MnFeAl12 (Amm2)

The starting structure is Materials Project mp-1221672.

Method
VASP relaxed the atoms and the lattice in PBE, with PBE PAW potentials (Al, Mn_pv, Fe_pv), a 520 eV cutoff, Gaussian smearing of 0.1 eV and 3×6×6 k-points along the computed cell's own vectors. The spins are collinear and spin–orbit coupling is left out, so no moment has an orbital part. An atom's moment is the part within a sphere round it, so the atoms' moments needn't add up to the cell's.

Computing times, on virtual CPUs of a shared server
Method | k-points | Work | Runs | Total CPU time
PBE (VASP) | 3×6×6 | 1 cell of 14 atoms, relaxed | 6 | 3.1 h
A total includes any relaxation, mostly from another method's geometry, and further runs for band edges, spin states, other properties or references, whose cells and meshes can differ.

The PBE formation energy is against the pure elements, each relaxed by the same method, and has no fitted corrections. In a test on known compounds, such values lay typically 0.05 eV per atom from measured enthalpies, and over 0.18 in one case of ten. It doesn't show whether the crystal is stable against other compounds.

Results
Property | Method and value
Net spin moment of the 14-atom cell | PBE gives 0.00 μB
Formation energy | PBE gives −0.183 eV/atom
Volume | PBE gives 15.20 Å³ per atom

In PBE the state given has no atom with a moment of 0.1 μB or more, and no gap or one of under 0.1 eV. Its spins started with sizes of 4 μB on Mn and 3 μB on Fe. The crystal was first relaxed from a start with parallel spins, and two other patterns of signs were then tried at that geometry. Both ended with much the same moments as the first. An order that wasn't tried may lie lower. The relaxation kept the symmetry of the atoms and their starting spins. Any distortions of under 0.02 Å were then averaged out.

Structure
The crystal is orthorhombic, Amm2 (No. 38), with a = 8.816 Å, b = 7.474 Å, c = 6.459 Å. These and the sites are of the conventional cell, and the computed one has 14 atoms.

Element | Site | Position | Spin moment in PBE (μB)
Al | 4d | 0, 0.3175, 0.2877 | 0.00
Al | 4e | 1/2, 0.1822, 0.2111 | 0.00
Al | 8f | 0.2491, 0.3245, 0.0010 | 0.00
Al | 4c | 0.1503, 0, 0.1442 | 0.00
Al | 4c | 0.3501, 0, 0.8562 | 0.00
Mn | 2b | 1/2, 0, 0.5392 | 0.00
Fe | 2a | 0, 0, 0.4586 | 0.00